Relaxed structures: In6WO12

In In6WO12, every In atom was replaced by Ti or V. Each began in the structure of In6WO12, and the atoms and the lattice relaxed within its symmetry.

In6WO12 (R-3), relaxed in r2SCAN:
{"group": "R-3", "cell": {"a": 9.518, "c": 8.95}, "sites": [["In", "18f", 0.0331, 0.7839, 0.6442], ["O", "18f", 0.0167, 0.8401, 0.8813], ["O", "18f", 0.0193, 0.8006, 0.3945], ["W", "3a", 0, 0, 0]]}

In6WO12 (R-3), relaxed in HSEsol:
{"group": "R-3", "cell": {"a": 9.429, "c": 8.866}, "sites": [["In", "18f", 0.0326, 0.7838, 0.6439], ["O", "18f", 0.0157, 0.8395, 0.8811], ["O", "18f", 0.019, 0.8005, 0.3945], ["W", "3a", 0, 0, 0]]}

Ti6WO12 (R-3), spin-polarized, relaxed in HSE06:
{"group": "R-3", "cell": {"a": 9.065, "c": 8.384}, "sites": [["O", "18f", 0.0113, 0.8211, 0.8791], ["O", "18f", 0.0249, 0.8151, 0.3896], ["Ti", "18f", 0.0324, 0.7862, 0.641], ["W", "3a", 0, 0, 0]]}

Ti6WO12 (R-3), spin-polarized, relaxed in HSEsol:
{"group": "R-3", "cell": {"a": 8.976, "c": 8.291}, "sites": [["O", "18f", 0.0148, 0.8193, 0.8804], ["O", "18f", 0.0247, 0.818, 0.3893], ["Ti", "18f", 0.0287, 0.7806, 0.643], ["W", "3a", 0, 0, 0]]}

V6WO12 (R-3), spin-polarized, relaxed in HSE06:
{"group": "R-3", "cell": {"a": 8.932, "c": 8.357}, "sites": [["O", "18f", 0.0171, 0.8296, 0.8768], ["O", "18f", 0.0261, 0.8117, 0.3931], ["V", "18f", 0.0313, 0.7857, 0.6385], ["W", "3a", 0, 0, 0]]}

V6WO12 (R-3), spin-polarized, relaxed in HSEsol:
{"group": "R-3", "cell": {"a": 8.859, "c": 8.28}, "sites": [["O", "18f", 0.0182, 0.8291, 0.8766], ["O", "18f", 0.0268, 0.8124, 0.3927], ["V", "18f", 0.0321, 0.7857, 0.6385], ["W", "3a", 0, 0, 0]]}

V6WO12 (R-3), held on the lattice of In6WO12, spin-polarized, relaxed in r2SCAN:
{"group": "R-3", "cell": {"a": 9.518, "c": 8.95}, "sites": [["O", "18f", 0.0006, 0.173, 0.1223], ["O", "18f", 0.0262, 0.8134, 0.396], ["V", "18f", 0.0242, 0.7915, 0.6395], ["W", "3a", 0, 0, 0]]}

V6WO12 (R-3), held on the lattice of In6WO12, spin-polarized, relaxed in PBEsol (doubtful: this method may have relaxed the cell to another structure than the given one):
{"group": "R-3", "cell": {"a": 9.519, "c": 8.949}, "sites": [["O", "18f", 0.002, 0.172, 0.1255], ["O", "18f", 0.0172, 0.8153, 0.3779], ["V", "18f", 0.0055, 0.7922, 0.6682], ["W", "3a", 0, 0, 0]]}

V6WO12 (R-3), held on the lattice of In6WO12, spin-polarized, relaxed in HSE06:
{"group": "R-3", "cell": {"a": 9.506, "c": 8.936}, "sites": [["O", "18f", 0.0006, 0.1723, 0.1214], ["O", "18f", 0.0258, 0.8126, 0.3967], ["V", "18f", 0.0247, 0.7909, 0.6378], ["W", "3a", 0, 0, 0]]}

V6WO12 (R-3), held on the lattice of In6WO12, spin-polarized, relaxed in HSEsol:
{"group": "R-3", "cell": {"a": 9.429, "c": 8.865}, "sites": [["O", "18f", 0.0007, 0.1733, 0.1216], ["O", "18f", 0.0259, 0.8123, 0.3967], ["V", "18f", 0.0249, 0.79, 0.6374], ["W", "3a", 0, 0, 0]]}
